Relaxed structures: Ca2SnO4

In Ca2SnO4, every Sn atom was replaced by Si, Ti or Ge. Each began in the structure of Ca2SnO4, and the atoms and the lattice relaxed within its symmetry.

Ca2SnO4 (Pbam), relaxed in AM05 (VASP):
{"group": "Pbam", "cell": {"a": 5.748, "b": 9.717, "c": 3.272}, "sites": [["Ca", "4g", 0.071, 0.3182, 0], ["O", "4g", 0.2289, 0.0482, 0], ["O", "4h", 0.1358, 0.8062, 0.5], ["Sn", "2b", 0, 0, 0.5]]}

Ca2SnO4 (Pbam), relaxed in vdW-DF3-opt1 (Quantum ESPRESSO):
{"group": "Pbam", "cell": {"a": 5.738, "b": 9.66, "c": 3.273}, "sites": [["Ca", "4g", 0.0716, 0.3183, 0], ["O", "4g", 0.23, 0.0488, 0], ["O", "4h", 0.1364, 0.8049, 0.5], ["Sn", "2b", 0, 0, 0.5]]}

Ca2SnO4 (Pbam), relaxed in vdW-DF-cx (SIESTA):
{"group": "Pbam", "cell": {"a": 5.793, "b": 9.623, "c": 3.309}, "sites": [["Ca", "4g", 0.075, 0.3173, 0], ["O", "4g", 0.2309, 0.0496, 0], ["O", "4h", 0.1369, 0.8019, 0.5], ["Sn", "2b", 0, 0, 0.5]]}

Ca2SiO4 (Pbam), unstable to distortion according to a learned potential, relaxed in PBEsol (our DFT code):
{"group": "Pbam", "cell": {"a": 5.587, "b": 9.125, "c": 3.008}, "sites": [["Ca", "4g", 0.0765, 0.32, 0], ["O", "4g", 0.2066, 0.0509, 0], ["O", "4h", 0.1177, 0.8258, 0.5], ["Si", "2b", 0, 0, 0.5]]}

Ca2SiO4 (Pbam), unstable to distortion according to a learned potential, relaxed in AM05 (VASP):
{"group": "Pbam", "cell": {"a": 5.605, "b": 9.165, "c": 3.015}, "sites": [["Ca", "4g", 0.0766, 0.3199, 0], ["O", "4g", 0.2061, 0.0505, 0], ["O", "4h", 0.1173, 0.8261, 0.5], ["Si", "2b", 0, 0, 0.5]]}

Ca2SiO4 (Pbam), unstable to distortion according to a learned potential, relaxed in vdW-DF3-opt1 (Quantum ESPRESSO):
{"group": "Pbam", "cell": {"a": 5.594, "b": 9.136, "c": 3.017}, "sites": [["Ca", "4g", 0.0758, 0.3202, 0], ["O", "4g", 0.2072, 0.0512, 0], ["O", "4h", 0.1182, 0.8257, 0.5], ["Si", "2b", 0, 0, 0.5]]}

Ca2SiO4 (Pbam), unstable to distortion according to a learned potential, relaxed in vdW-DF-cx (SIESTA):
{"group": "Pbam", "cell": {"a": 5.632, "b": 9.122, "c": 3.037}, "sites": [["Ca", "4g", 0.0773, 0.3199, 0], ["O", "4g", 0.2071, 0.052, 0], ["O", "4h", 0.1192, 0.8241, 0.5], ["Si", "2b", 0, 0, 0.5]]}

Ca2TiO4 (Pbam), unstable to distortion according to a learned potential, relaxed in PBEsol (our DFT code):
{"group": "Pbam", "cell": {"a": 5.637, "b": 9.425, "c": 3.135}, "sites": [["Ca", "4g", 0.0769, 0.3196, 0], ["O", "4g", 0.2189, 0.047, 0], ["O", "4h", 0.1266, 0.8117, 0.5], ["Ti", "2b", 0, 0, 0.5]]}

Ca2TiO4 (Pbam), unstable to distortion according to a learned potential, relaxed in AM05 (VASP):
{"group": "Pbam", "cell": {"a": 5.657, "b": 9.47, "c": 3.144}, "sites": [["Ca", "4g", 0.0772, 0.3196, 0], ["O", "4g", 0.2185, 0.0467, 0], ["O", "4h", 0.126, 0.8122, 0.5], ["Ti", "2b", 0, 0, 0.5]]}

Ca2TiO4 (Pbam), unstable to distortion according to a learned potential, relaxed in vdW-DF3-opt1 (Quantum ESPRESSO):
{"group": "Pbam", "cell": {"a": 5.645, "b": 9.435, "c": 3.141}, "sites": [["Ca", "4g", 0.0764, 0.3197, 0], ["O", "4g", 0.2194, 0.0474, 0], ["O", "4h", 0.1269, 0.8115, 0.5], ["Ti", "2b", 0, 0, 0.5]]}

Ca2TiO4 (Pbam), unstable to distortion according to a learned potential, relaxed in vdW-DF-cx (SIESTA):
{"group": "Pbam", "cell": {"a": 5.677, "b": 9.417, "c": 3.155}, "sites": [["Ca", "4g", 0.077, 0.3193, 0], ["O", "4g", 0.2181, 0.0482, 0], ["O", "4h", 0.1274, 0.8113, 0.5], ["Ti", "2b", 0, 0, 0.5]]}

Ca2GeO4 (Pbam), unstable to distortion according to a learned potential, relaxed in r2SCAN (our DFT code):
{"group": "Pbam", "cell": {"a": 5.674, "b": 9.313, "c": 3.123}, "sites": [["Ca", "4g", 0.0768, 0.3191, 0], ["Ge", "2b", 0, 0, 0.5], ["O", "4g", 0.2144, 0.0511, 0], ["O", "4h", 0.1231, 0.8184, 0.5]]}

Ca2GeO4 (Pbam), unstable to distortion according to a learned potential, relaxed in PBEsol (our DFT code):
{"group": "Pbam", "cell": {"a": 5.659, "b": 9.277, "c": 3.124}, "sites": [["Ca", "4g", 0.0773, 0.3191, 0], ["Ge", "2b", 0, 0, 0.5], ["O", "4g", 0.2158, 0.0513, 0], ["O", "4h", 0.124, 0.8166, 0.5]]}

Ca2GeO4 (Pbam), unstable to distortion according to a learned potential, relaxed in AM05 (VASP):
{"group": "Pbam", "cell": {"a": 5.676, "b": 9.313, "c": 3.131}, "sites": [["Ca", "4g", 0.0774, 0.319, 0], ["Ge", "2b", 0, 0, 0.5], ["O", "4g", 0.2152, 0.051, 0], ["O", "4h", 0.1233, 0.8174, 0.5]]}

Ca2GeO4 (Pbam), unstable to distortion according to a learned potential, relaxed in vdW-DF3-opt1 (Quantum ESPRESSO):
{"group": "Pbam", "cell": {"a": 5.669, "b": 9.272, "c": 3.136}, "sites": [["Ca", "4g", 0.0775, 0.3192, 0], ["Ge", "2b", 0, 0, 0.5], ["O", "4g", 0.2167, 0.0518, 0], ["O", "4h", 0.1242, 0.8162, 0.5]]}

Ca2GeO4 (Pbam), unstable to distortion according to a learned potential, relaxed in vdW-DF-cx (SIESTA):
{"group": "Pbam", "cell": {"a": 5.719, "b": 9.256, "c": 3.169}, "sites": [["Ca", "4g", 0.08, 0.3185, 0], ["Ge", "2b", 0, 0, 0.5], ["O", "4g", 0.2174, 0.0525, 0], ["O", "4h", 0.1249, 0.8137, 0.5]]}

Ca2GeO4 (Pbam), held on the lattice of Ca2SnO4, relaxed in r2SCAN (our DFT code):
{"group": "Pbam", "cell": {"a": 5.745, "b": 9.713, "c": 3.266}, "sites": [["Ca", "4g", 0.0793, 0.318, 0], ["Ge", "2b", 0, 0, 0.5], ["O", "4g", 0.2144, 0.0495, 0], ["O", "4h", 0.1212, 0.8231, 0.5]]}

Ca2GeO4 (Pbam), held on the lattice of Ca2SnO4, relaxed in PBEsol (our DFT code):
{"group": "Pbam", "cell": {"a": 5.729, "b": 9.665, "c": 3.264}, "sites": [["Ca", "4g", 0.0796, 0.318, 0], ["Ge", "2b", 0, 0, 0.5], ["O", "4g", 0.2155, 0.0497, 0], ["O", "4h", 0.1223, 0.8211, 0.5]]}

Ca2GeO4 (Pbam), held on the lattice of Ca2SnO4, relaxed in AM05 (VASP):
{"group": "Pbam", "cell": {"a": 5.748, "b": 9.717, "c": 3.272}, "sites": [["Ca", "4g", 0.0802, 0.318, 0], ["Ge", "2b", 0, 0, 0.5], ["O", "4g", 0.2152, 0.0492, 0], ["O", "4h", 0.1214, 0.822, 0.5]]}

Ca2GeO4 (Pbam), held on the lattice of Ca2SnO4, relaxed in vdW-DF3-opt1 (Quantum ESPRESSO):
{"group": "Pbam", "cell": {"a": 5.738, "b": 9.66, "c": 3.273}, "sites": [["Ca", "4g", 0.0792, 0.318, 0], ["Ge", "2b", 0, 0, 0.5], ["O", "4g", 0.2167, 0.0503, 0], ["O", "4h", 0.1228, 0.8206, 0.5]]}

Ca2GeO4 (Pbam), held on the lattice of Ca2SnO4, relaxed in vdW-DF-cx (SIESTA):
{"group": "Pbam", "cell": {"a": 5.793, "b": 9.623, "c": 3.309}, "sites": [["Ca", "4g", 0.0827, 0.3169, 0], ["Ge", "2b", 0, 0, 0.5], ["O", "4g", 0.2173, 0.0509, 0], ["O", "4h", 0.1228, 0.8175, 0.5]]}
